Relaxed structures: SnO

In SnO, every Sn atom was replaced by Zn or Pb. Each began in the structure of SnO, and the atoms and the lattice relaxed within its symmetry.

PbO (Pmn21), relaxed in PBE+D3(BJ) (Quantum ESPRESSO) (doubtful):
{"group": "Pmn2_1", "cell": {"a": 3.533, "b": 5.952, "c": 3.59}, "sites": [["O", "2a", 0, 0.8566, 0.6625], ["Pb", "2a", 0, 0.2324, 0.5875]]}

PbO (Pmn21), held on the lattice of SnO, relaxed in PBE+D3(BJ) (Quantum ESPRESSO) (doubtful):
{"group": "Pmn2_1", "cell": {"a": 3.358, "b": 5.724, "c": 3.859}, "sites": [["O", "2a", 0, 0.8527, 0.6794], ["Pb", "2a", 0, 0.2397, 0.5706]]}
